Relaxed structures: TiPt

Hydrostatic pressure was applied to TiPt. The atoms and the lattice relaxed at each pressure.

TiPt (Pm-3m), unstable to distortion according to a learned potential, relaxed in PW91+SOC (VASP):
{"group": "Pm-3m", "cell": {"a": 3.181}, "sites": [["Pt", "1a", 0, 0, 0], ["Ti", "1b", 0.5, 0.5, 0.5]]}

TiPt (Pm-3m), at 3 GPa, relaxed in PBEsol (Quantum ESPRESSO):
{"group": "Pm-3m", "cell": {"a": 3.124}, "sites": [["Pt", "1a", 0, 0, 0], ["Ti", "1b", 0.5, 0.5, 0.5]]}

TiPt (Pm-3m), at 3 GPa, relaxed in PW91+SOC (VASP):
{"group": "Pm-3m", "cell": {"a": 3.164}, "sites": [["Pt", "1a", 0, 0, 0], ["Ti", "1b", 0.5, 0.5, 0.5]]}

TiPt (Pm-3m), at 6 GPa, relaxed in PBEsol (Quantum ESPRESSO):
{"group": "Pm-3m", "cell": {"a": 3.11}, "sites": [["Pt", "1a", 0, 0, 0], ["Ti", "1b", 0.5, 0.5, 0.5]]}

TiPt (Pm-3m), at 6 GPa, relaxed in PW91+SOC (VASP):
{"group": "Pm-3m", "cell": {"a": 3.149}, "sites": [["Pt", "1a", 0, 0, 0], ["Ti", "1b", 0.5, 0.5, 0.5]]}

TiPt (Pm-3m), at 9 GPa, relaxed in PBEsol (Quantum ESPRESSO):
{"group": "Pm-3m", "cell": {"a": 3.097}, "sites": [["Pt", "1a", 0, 0, 0], ["Ti", "1b", 0.5, 0.5, 0.5]]}

TiPt (Pm-3m), at 9 GPa, relaxed in PW91+SOC (VASP):
{"group": "Pm-3m", "cell": {"a": 3.134}, "sites": [["Pt", "1a", 0, 0, 0], ["Ti", "1b", 0.5, 0.5, 0.5]]}

TiPt (Pm-3m), at 9 GPa, relaxed in r2SCAN (GPAW):
{"group": "Pm-3m", "cell": {"a": 3.121}, "sites": [["Pt", "1a", 0, 0, 0], ["Ti", "1b", 0.5, 0.5, 0.5]]}
